Relaxed structures: Sn

One point defect at a time was put into pure Sn: Sn vacancy; Cu interstitial. The perfect cell has 32 atoms. Its lattice was held, and the atoms relaxed.

A neutral Cu interstitial in Sn (Fd-3m), 32-atom cell, relaxed in PBEsol (VASP):
{"group": "R-3m", "cell": {"a": 18.49, "c": 11.323}, "sites": [["Cu", "3b", 0, 0, 0.5], ["Sn", "6c", 0, 0, 0.1248], ["Sn", "18h", 0.0015, 0.5007, 0.8757], ["Sn", "18h", 0.0831, 0.1663, 0.7938], ["Sn", "18h", 0.0842, 0.1684, 0.544], ["Sn", "36i", 0.0003, 0.2503, 0.8753]]}
